Relaxed structures: AgSb2F12

Sheets with different numbers of (001) layers were taken from layered AgSb2F12, stacked as in the bulk. Each sheet stands free in vacuum, and its atoms and in-plane lattice relaxed.

A sheet of AgSb2F12 (P-1), 1 layer, relaxed in r2SCAN+D3(BJ):
15
Lattice="5.431 0.024 0 -2.0062 4.6469 0 0 0 20.6836" pbc="T T F"
F 1.755 2.962 6.58
F -0.892 3.563 7.225
F 3.161 0.543 8.071
Sb 0.748 3.367 8.075
F 0.449 1.539 8.472
F 2.3 3.194 9.283
F -0.215 3.669 9.788
Ag 0 0 10.342
F 3.64 1.002 10.896
F 1.124 1.477 11.401
F 2.975 3.132 12.211
Sb 2.677 1.304 12.608
F 0.264 4.127 12.612
F 4.317 1.108 13.458
F 1.67 1.709 14.104

A sheet of AgSb2F12 (P-1), 1 layer, relaxed in rVV10:
15
Lattice="5.5087 -0.0106 0 -2.0646 4.6603 0 0 0 20.6836" pbc="T T F"
F 1.754 2.983 6.491
F -0.954 3.562 7.152
F 3.187 0.566 8.044
Sb 0.718 3.365 8.019
F 0.426 1.491 8.395
F 2.309 3.163 9.251
F -0.253 3.636 9.786
Ag 0 0 10.342
F 3.697 1.013 10.897
F 1.135 1.487 11.433
F 3.018 3.159 12.289
F 0.257 4.084 12.639
Sb 2.726 1.284 12.665
F 4.398 1.088 13.531
F 1.69 1.667 14.192

A sheet of AgSb2F12 (P-1), 2 layers, relaxed in r2SCAN+D3(BJ):
30
Lattice="5.4392 0.0056 0 -2.0247 4.6481 0 0 0 29.1368" pbc="T T F"
F 1.761 2.979 6.634
F -0.889 3.567 7.281
F 3.175 0.551 8.134
Sb 0.751 3.374 8.13
F 0.46 1.543 8.521
F 2.306 3.199 9.336
F -0.212 3.667 9.844
Ag 0.026 0.009 10.396
F 3.677 0.999 10.955
F 1.158 1.467 11.465
F 2.998 3.127 12.253
Sb 2.716 1.301 12.667
F 0.298 4.126 12.674
F 4.366 1.121 13.507
F 1.699 1.722 14.156
F 3.812 3.658 14.981
F 1.144 4.259 15.63
F -0.226 1.249 16.463
Sb 2.795 4.079 16.469
F 2.513 2.253 16.884
F -1.087 3.908 17.672
F 1.833 4.381 18.182
Ag 2.07 0.717 18.741
F 0.283 1.707 19.292
F 3.205 2.181 19.801
F -0.389 3.831 20.615
F 4.36 0.181 21.003
Sb -0.68 2 21.006
F 0.96 1.808 21.856
F 3.75 2.401 22.503

A sheet of AgSb2F12 (P-1), 2 layers, relaxed in rVV10:
30
Lattice="5.4947 -0.0054 0 -2.0548 4.6664 0 0 0 29.1368" pbc="T T F"
F 1.757 2.992 6.464
F -0.944 3.583 7.141
F 3.196 0.577 8.015
Sb 0.732 3.383 7.997
F 0.437 1.51 8.379
F 2.327 3.18 9.223
F -0.229 3.661 9.77
Ag 0.011 0.013 10.319
F 3.691 1.024 10.876
F 1.131 1.503 11.423
F 3.015 3.177 12.241
Sb 2.729 1.309 12.646
F 0.272 4.116 12.637
F 4.415 1.121 13.495
F 1.691 1.724 14.168
F 3.865 3.661 14.968
F 1.141 4.265 15.641
F -0.211 1.275 16.5
Sb 2.827 4.077 16.49
F 2.541 2.209 16.896
F -1.07 3.888 17.714
F 1.865 4.362 18.261
Ag 2.105 0.711 18.818
F 0.29 1.73 19.367
F 3.229 2.206 19.914
F -0.376 3.881 20.757
F 4.415 0.142 21.121
Sb -0.671 2.008 21.14
F 1.006 1.808 21.996
F 3.799 2.393 22.673
